Relaxed structures: TiSi2

The amount of Hf in TiSi2 was varied, by putting it in place of one Ti atom in cells of 36, 24 and 12 atoms. In each cell the atoms and the lattice relaxed.

Hf substituting for Ti in TiSi2 (Fddd), 8.33% Hf, relaxed in PBE (VASP):
{"group": "C222", "cell": {"a": 8.603, "b": 14.474, "c": 8.292}, "sites": [["Hf", "2d", 0, 0, 0.5], ["Si", "4i", 0, 0, 0.1579], ["Si", "4j", 0, 0.5, 0.337], ["Si", "4k", 0.25, 0.25, 0.5858], ["Si", "4k", 0.25, 0.25, 0.9117], ["Si", "8l", 0.0004, 0.1692, 0.6653], ["Si", "8l", 0.0008, 0.3339, 0.8374], ["Si", "8l", 0.2449, 0.4146, 0.4096], ["Si", "8l", 0.2497, 0.0835, 0.0859], ["Ti", "2b", 0, 0.5, 0], ["Ti", "4g", 0, 0.1671, 0], ["Ti", "4h", 0, 0.3331, 0.5], ["Ti", "4k", 0.25, 0.25, 0.2478], ["Ti", "8l", 0.2496, 0.0832, 0.7495]]}

Hf substituting for Ti in TiSi2 (Fddd), 12.5% Hf, relaxed in PBE (VASP):
{"group": "I222", "cell": {"a": 8.313, "b": 8.614, "c": 9.676}, "sites": [["Hf", "2c", 0, 0, 0.5], ["Si", "4e", 0.1623, 0.5, 0.5], ["Si", "4f", 0.1578, 0.5, 0], ["Si", "8k", 0.0857, 0.25, 0.8753], ["Si", "8k", 0.0907, 0.2552, 0.3716], ["Si", "8k", 0.1651, 0.0007, 0.2457], ["Ti", "2a", 0, 0, 0], ["Ti", "4j", 0, 0.5, 0.249], ["Ti", "8k", 0.2482, 0.2488, 0.6245]]}

Hf substituting for Ti in TiSi2 (Fddd), 25% Hf, relaxed in PBE (VASP):
{"group": "C222", "cell": {"a": 8.367, "b": 8.659, "c": 4.871}, "sites": [["Hf", "2d", 0, 0, 0.5], ["Si", "4e", 0.1681, 0, 0], ["Si", "4f", 0.1574, 0.5, 0.5], ["Si", "8l", 0.0894, 0.255, 0.2437], ["Ti", "2b", 0, 0.5, 0], ["Ti", "4k", 0.25, 0.25, 0.7481]]}
